Relaxed structures: Sc2MoCr

One point defect at a time was put into Sc2MoCr: Cr vacancy; Mo vacancy. The perfect cell has 32 atoms. Its lattice was held, and the atoms relaxed.

Sc2MoCr (P4mm), relaxed in r2SCAN:
{"group": "P4mm", "cell": {"a": 3.12, "c": 7.563}, "sites": [["Cr", "1b", 0.5, 0.5, 0.2321], ["Mo", "1a", 0, 0, 0.4005], ["Sc", "1a", 0, 0, 0.0011], ["Sc", "1b", 0.5, 0.5, 0.6442]]}

Sc2MoCr (P4mm), relaxed in PBEsol:
{"group": "P4mm", "cell": {"a": 3.083, "c": 7.494}, "sites": [["Cr", "1b", 0.5, 0.5, 0.2311], ["Mo", "1a", 0, 0, 0.4016], ["Sc", "1a", 0, 0, 0], ["Sc", "1b", 0.5, 0.5, 0.6451]]}

Sc2MoCr (P4mm), relaxed in r2SCAN+rVV10:
{"group": "P4mm", "cell": {"a": 3.112, "c": 7.529}, "sites": [["Cr", "1b", 0.5, 0.5, 0.2316], ["Mo", "1a", 0, 0, 0.4009], ["Sc", "1a", 0, 0, 0.0002], ["Sc", "1b", 0.5, 0.5, 0.6453]]}

A neutral Cr vacancy in Sc2MoCr (P4mm), 32-atom cell, relaxed in r2SCAN:
{"group": "I4mm", "cell": {"a": 8.826, "c": 15.127}, "sites": [["Cr", "2a", 0, 0, 0.8808], ["Cr", "4b", 0, 0.5, 0.3815], ["Cr", "8c", 0.2463, 0.2463, 0.8835], ["Mo", "8d", 0, 0.2502, 0.797], ["Mo", "8d", 0, 0.2505, 0.3068], ["Sc", "2a", 0, 0, 0.1785], ["Sc", "2a", 0, 0, 0.6757], ["Sc", "4b", 0, 0.5, 0.1766], ["Sc", "8c", 0.2471, 0.2471, 0.1778], ["Sc", "8d", 0, 0.2469, 0.4994], ["Sc", "8d", 0, 0.2492, 0.9986]]}

A neutral Cr vacancy in Sc2MoCr (P4mm), 32-atom cell, relaxed in PBEsol:
{"group": "I4mm", "cell": {"a": 8.72, "c": 14.987}, "sites": [["Cr", "2a", 0, 0, 0.881], ["Cr", "4b", 0, 0.5, 0.3828], ["Cr", "8c", 0.2462, 0.2462, 0.8842], ["Mo", "8d", 0, 0.2485, 0.3062], ["Mo", "8d", 0, 0.2508, 0.7966], ["Sc", "2a", 0, 0, 0.1776], ["Sc", "2a", 0, 0, 0.6753], ["Sc", "4b", 0, 0.5, 0.1763], ["Sc", "8c", 0.247, 0.247, 0.1774], ["Sc", "8d", 0, 0.2475, 0.4995], ["Sc", "8d", 0, 0.2488, 0.9991]]}

A neutral Cr vacancy in Sc2MoCr (P4mm), 32-atom cell, relaxed in r2SCAN+rVV10:
{"group": "I4mm", "cell": {"a": 8.801, "c": 15.058}, "sites": [["Cr", "2a", 0, 0, 0.8811], ["Cr", "4b", 0, 0.5, 0.3819], ["Cr", "8c", 0.2463, 0.2463, 0.8838], ["Mo", "8d", 0, 0.2501, 0.3067], ["Mo", "8d", 0, 0.2503, 0.7969], ["Sc", "2a", 0, 0, 0.1779], ["Sc", "2a", 0, 0, 0.6755], ["Sc", "4b", 0, 0.5, 0.176], ["Sc", "8c", 0.2471, 0.2471, 0.1772], ["Sc", "8d", 0, 0.2467, 0.4998], ["Sc", "8d", 0, 0.2493, 0.999]]}

A neutral Mo vacancy in Sc2MoCr (P4mm), 32-atom cell, relaxed in r2SCAN:
{"group": "I4mm", "cell": {"a": 8.826, "c": 15.127}, "sites": [["Cr", "8d", 0, 0.2499, 0.8856], ["Cr", "8d", 0, 0.2577, 0.3797], ["Mo", "2a", 0, 0, 0.8007], ["Mo", "4b", 0, 0.5, 0.3007], ["Mo", "8c", 0.2479, 0.2479, 0.8003], ["Sc", "2a", 0, 0, 0.0018], ["Sc", "2a", 0, 0, 0.4883], ["Sc", "4b", 0, 0.5, 0.002], ["Sc", "8c", 0.2485, 0.2485, 0.5], ["Sc", "8d", 0, 0.2457, 0.1803], ["Sc", "8d", 0, 0.2484, 0.6773]]}

A neutral Mo vacancy in Sc2MoCr (P4mm), 32-atom cell, relaxed in PBEsol:
{"group": "I4mm", "cell": {"a": 8.72, "c": 14.987}, "sites": [["Cr", "8d", 0, 0.2502, 0.8856], ["Cr", "8d", 0, 0.256, 0.3806], ["Mo", "2a", 0, 0, 0.8], ["Mo", "4b", 0, 0.5, 0.2991], ["Mo", "8c", 0.2483, 0.2483, 0.7997], ["Sc", "2a", 0, 0, 0.0023], ["Sc", "2a", 0, 0, 0.4902], ["Sc", "4b", 0, 0.5, 0.0019], ["Sc", "8c", 0.2486, 0.2486, 0.5004], ["Sc", "8d", 0, 0.2458, 0.1805], ["Sc", "8d", 0, 0.2487, 0.6768]]}

A neutral Mo vacancy in Sc2MoCr (P4mm), 32-atom cell, relaxed in r2SCAN+rVV10:
{"group": "I4mm", "cell": {"a": 8.801, "c": 15.058}, "sites": [["Cr", "8d", 0, 0.25, 0.8857], ["Cr", "8d", 0, 0.2571, 0.3799], ["Mo", "2a", 0, 0, 0.8005], ["Mo", "4b", 0, 0.5, 0.3004], ["Mo", "8c", 0.248, 0.248, 0.8001], ["Sc", "2a", 0, 0, 0.002], ["Sc", "2a", 0, 0, 0.4892], ["Sc", "4b", 0, 0.5, 0.0025], ["Sc", "8c", 0.2485, 0.2485, 0.5005], ["Sc", "8d", 0, 0.2454, 0.1799], ["Sc", "8d", 0, 0.2485, 0.6768]]}
